Relaxed structures: LuSBr

One point defect at a time was put into LuSBr: S vacancy; Br-on-S antisite; H interstitial. The perfect cell has 24 atoms. Its lattice was held, and the atoms relaxed.

LuSBr (Pmmn), relaxed in r2SCAN+D3(BJ):
{"group": "Pmmn", "origin": 2, "cell": {"a": 3.931, "b": 5.257, "c": 8.038}, "sites": [["Br", "2b", 0.25, 0.75, 0.3737], ["Lu", "2a", 0.25, 0.25, 0.8648], ["S", "2b", 0.25, 0.75, 0.909]]}

LuSBr (Pmmn), relaxed in r2SCAN+rVV10:
{"group": "Pmmn", "origin": 2, "cell": {"a": 3.929, "b": 5.26, "c": 7.991}, "sites": [["Br", "2b", 0.25, 0.75, 0.3755], ["Lu", "2a", 0.25, 0.25, 0.8645], ["S", "2b", 0.25, 0.75, 0.9078]]}

A neutral S vacancy in LuSBr (Pmmn), 24-atom cell, relaxed in r2SCAN+D3(BJ):
{"group": "Fmm2", "cell": {"a": 10.514, "b": 15.723, "c": 16.076}, "sites": [["Br", "4a", 0, 0, 0.0612], ["Br", "4a", 0, 0, 0.5644], ["Br", "8c", 0, 0.2482, 0.0646], ["Br", "16e", 0.2409, 0.1237, 0.4357], ["Lu", "8b", 0.25, 0.25, 0.3174], ["Lu", "8c", 0, 0.1219, 0.1832], ["Lu", "8c", 0, 0.1253, 0.6834], ["Lu", "8d", 0.2473, 0, 0.3156], ["S", "4a", 0, 0, 0.7963], ["S", "8c", 0, 0.249, 0.2959], ["S", "16e", 0.2489, 0.1248, 0.2047]]}

A neutral S vacancy in LuSBr (Pmmn), 24-atom cell, relaxed in rVV10:
{"group": "Fmm2", "cell": {"a": 10.618, "b": 15.907, "c": 15.885}, "sites": [["Br", "4a", 0, 0, 0.4402], ["Br", "4a", 0, 0, 0.9432], ["Br", "8c", 0, 0.2478, 0.9398], ["Br", "16e", 0.2417, 0.1237, 0.5598], ["Lu", "8b", 0.25, 0.25, 0.181], ["Lu", "8c", 0, 0.1215, 0.8178], ["Lu", "8c", 0, 0.1255, 0.3183], ["Lu", "8d", 0.2473, 0, 0.683], ["S", "4a", 0, 0, 0.2031], ["S", "8c", 0, 0.2489, 0.703], ["S", "16e", 0.2489, 0.1249, 0.7963]]}

A neutral S vacancy in LuSBr (Pmmn), 24-atom cell, relaxed in r2SCAN+rVV10:
{"group": "Fmm2", "cell": {"a": 10.52, "b": 15.714, "c": 15.982}, "sites": [["Br", "4a", 0, 0, 0.0603], ["Br", "4a", 0, 0, 0.5636], ["Br", "8c", 0, 0.2482, 0.0637], ["Br", "16e", 0.2415, 0.1238, 0.4366], ["Lu", "8b", 0.25, 0.25, 0.3175], ["Lu", "8c", 0, 0.122, 0.183], ["Lu", "8c", 0, 0.1253, 0.6833], ["Lu", "8d", 0.2473, 0, 0.3159], ["S", "4a", 0, 0, 0.7969], ["S", "8c", 0, 0.249, 0.2964], ["S", "16e", 0.249, 0.1248, 0.2042]]}

A neutral Br-on-S antisite in LuSBr (Pmmn), 24-atom cell, relaxed in r2SCAN+D3(BJ):
{"group": "Fmm2", "cell": {"a": 10.514, "b": 15.723, "c": 16.076}, "sites": [["Br", "4a", 0, 0, 0.0692], ["Br", "4a", 0, 0, 0.3138], ["Br", "4a", 0, 0, 0.5642], ["Br", "8c", 0, 0.2473, 0.5618], ["Br", "16e", 0.2484, 0.1253, 0.9343], ["Lu", "8b", 0.25, 0.25, 0.3127], ["Lu", "8c", 0, 0.1241, 0.6844], ["Lu", "8c", 0, 0.1324, 0.1802], ["Lu", "8d", 0.2374, 0, 0.8156], ["S", "4a", 0, 0, 0.8004], ["S", "8c", 0, 0.2496, 0.7982], ["S", "16e", 0.2484, 0.1233, 0.2023]]}

A neutral Br-on-S antisite in LuSBr (Pmmn), 24-atom cell, relaxed in rVV10:
{"group": "Fmm2", "cell": {"a": 10.618, "b": 15.907, "c": 15.885}, "sites": [["Br", "4a", 0, 0, 0.4402], ["Br", "4a", 0, 0, 0.6842], ["Br", "4a", 0, 0, 0.9354], ["Br", "8c", 0, 0.2472, 0.4431], ["Br", "16e", 0.2483, 0.1255, 0.0609], ["Lu", "8b", 0.25, 0.25, 0.1859], ["Lu", "8c", 0, 0.1243, 0.3171], ["Lu", "8c", 0, 0.1326, 0.8219], ["Lu", "8d", 0.2372, 0, 0.1825], ["S", "4a", 0, 0, 0.1984], ["S", "8c", 0, 0.2497, 0.2008], ["S", "16e", 0.2483, 0.1231, 0.7988]]}

A neutral Br-on-S antisite in LuSBr (Pmmn), 24-atom cell, relaxed in r2SCAN+rVV10:
{"group": "Fmm2", "cell": {"a": 10.52, "b": 15.714, "c": 15.982}, "sites": [["Br", "4a", 0, 0, 0.0684], ["Br", "4a", 0, 0, 0.3141], ["Br", "4a", 0, 0, 0.5635], ["Br", "8c", 0, 0.2474, 0.5609], ["Br", "16e", 0.2485, 0.1253, 0.9352], ["Lu", "8b", 0.25, 0.25, 0.313], ["Lu", "8c", 0, 0.1242, 0.6843], ["Lu", "8c", 0, 0.1323, 0.1801], ["Lu", "8d", 0.2375, 0, 0.8157], ["S", "4a", 0, 0, 0.801], ["S", "8c", 0, 0.2497, 0.7988], ["S", "16e", 0.2485, 0.1234, 0.2017]]}

A neutral H interstitial in LuSBr (Pmmn), 24-atom cell, spin-polarized, relaxed in r2SCAN+D3(BJ):
25
Lattice="0 5.2572 8.0379 0 -5.2572 8.0379 7.8616 -5.2572 0" pbc="T T T"
S 3.929 -2.644 0.776
H 5.975 -3.895 1.017
Lu 0.015 -0.017 1.069
Br 2.001 -0.049 2.992
Br 5.975 -5.536 3.057
Br 4.015 -2.709 5.008
Br 0.073 2.548 5.008
Br 0.046 -2.694 5.088
Lu 2.061 -2.662 6.93
Lu 5.975 -2.731 6.934
Lu 2.027 2.595 6.93
Lu 5.975 -7.966 7.066
S 5.975 -0.102 7.175
S 2.024 -5.292 7.312
S 5.975 -5.334 7.335
S 2.064 -0.034 7.312
S 4.019 -2.662 8.751
S 0.159 -2.644 8.813
S 0.069 2.595 8.751
Lu 3.985 -5.269 9.14
Lu 0.103 -0.012 9.14
Lu 4.073 -0.017 9.107
Br 5.975 -5.302 11.042
Br 2.087 -0.049 11.03
Br 4.042 -2.694 13.126

A neutral H interstitial in LuSBr (Pmmn), 24-atom cell, spin-polarized, relaxed in rVV10:
25
Lattice="0 5.3089 7.9424 0 -5.3089 7.9424 7.9534 -5.3089 0" pbc="T T T"
S 3.96 -2.663 0.789
H 6.045 -3.99 0.984
Lu 0.011 -0.01 1.078
Br 2.018 -0.049 3.029
Br 6.045 -5.584 3.096
Br 4.065 -2.734 4.873
Br 0.07 2.575 4.873
Br 0.041 -2.723 4.964
Lu 6.045 -2.767 6.829
Lu 2.087 -2.682 6.819
Lu 2.049 2.627 6.819
Lu 6.045 -8.048 6.984
S 6.045 -0.109 7.042
S 6.045 -5.39 7.236
S 2.047 -5.338 7.208
S 2.089 -0.029 7.208
S 0.176 -2.663 8.731
S 4.068 -2.683 8.663
S 0.068 2.626 8.663
Lu 4.125 -0.01 9.02
Lu 4.028 -5.315 9.06
Lu 0.108 -0.006 9.06
Br 6.045 -5.351 10.984
Br 2.118 -0.049 10.971
Br 4.094 -2.723 12.907

A neutral H interstitial in LuSBr (Pmmn), 24-atom cell, spin-polarized, relaxed in r2SCAN+rVV10:
25
Lattice="0 5.2601 7.9908 0 -5.2601 7.9908 7.8572 -5.2601 0" pbc="T T T"
S 3.923 -2.646 0.781
H 5.971 -3.892 1.003
Lu 0.017 -0.017 1.066
Br 2 -0.051 2.988
Br 5.971 -5.53 3.05
Br 0.045 -2.696 5.045
Br 4.014 -2.71 4.965
Br 0.072 2.55 4.965
Lu 2.06 -2.664 6.886
Lu 5.971 -2.732 6.892
Lu 2.026 2.596 6.886
Lu 5.971 -7.971 7.025
S 5.971 -0.102 7.124
S 2.023 -5.295 7.259
S 5.971 -5.337 7.282
S 2.063 -0.035 7.259
S 4.017 -2.664 8.71
S 0.069 2.596 8.71
S 0.162 -2.646 8.772
Lu 3.983 -5.273 9.089
Lu 0.103 -0.013 9.089
Lu 4.069 -0.017 9.056
Br 5.971 -5.306 10.992
Br 2.086 -0.051 10.979
Br 4.041 -2.696 13.036
